PtGa4 (Fmmm)

PtGa4 was modelled from PtSn4 (Ccce) by replacing Sn by Ga.

Method
The geometry is from r2SCAN (VASP, 450 eV cutoff) under symmetry constraints. Values from LDA (Quantum ESPRESSO) and the machine-learned potential PET-OMat-S follow a separate relaxation.

Computing times, on virtual CPUs of a shared server
Method | k-points | One run
r2SCAN (VASP) | 6×6×6 | not given
r2SCAN (GPAW) | 6×6×6 | 2.4 min on 8 CPUs
LDA (Quantum ESPRESSO) | 6×6×6 | not given
revTPSS (VASP) | 6×6×6 | not given
PET-OMat-S | n/a | under 1 s on 1 CPU
One run is the wall time to compute the 10-atom cell from scratch, at fixed geometry with those k-points, plus any analysis of its bands, orbitals and charges, which differs between methods.

To within 0.02 Å, the relaxed crystal has the higher symmetry I4/mmm. In a test of crystals so near a higher symmetry, about one in twenty had stopped over 1 meV per atom short of its minimum. The density of states is a broadened average over interpolated bands, and can be 20% or more from the value at the Fermi level itself.

Structure
The crystal is orthorhombic (Fmmm). Its 10-atom cell in JSON:
{"lattice_angstrom": [[2.8182, -5.7634, 0.0], [2.8182, 5.7634, 0.0], [0.0, 0.0, 5.6239]], "species": ["Ga", "Ga", "Ga", "Ga", "Ga", "Ga", "Ga", "Ga", "Pt", "Pt"], "fractional": [[0.8898, 0.6102, 0.25], [0.1102, 0.3898, 0.25], [0.1102, 0.3898, 0.75], [0.8898, 0.6102, 0.75], [0.3898, 0.1102, 0.25], [0.6102, 0.8898, 0.25], [0.3898, 0.1102, 0.75], [0.6102, 0.8898, 0.75], [0.5, 0.5, 0.0], [0.0, 0.0, 0.5]]}

Properties
Property | Method and value
Formation energy (eV/atom) | r2SCAN gives −0.318, LDA gives −0.305, PET-OMat-S gives −0.298
Volume per atom (Å³) | r2SCAN gives 18.27, LDA gives 17.47, PET-OMat-S gives 19.58
Bulk modulus (GPa) | PET-OMat-S gives 70
Density of states within 0.4 eV of E_F (states/eV per atom) | r2SCAN gives 0.36, LDA gives 0.36

It has no band gap in r2SCAN.

Stability
At 0 K, local-orbital PBE in the program CP2K finds no imaginary vibration at the zone centre, though PET-OMat-S finds a vibration that is very soft or unstable.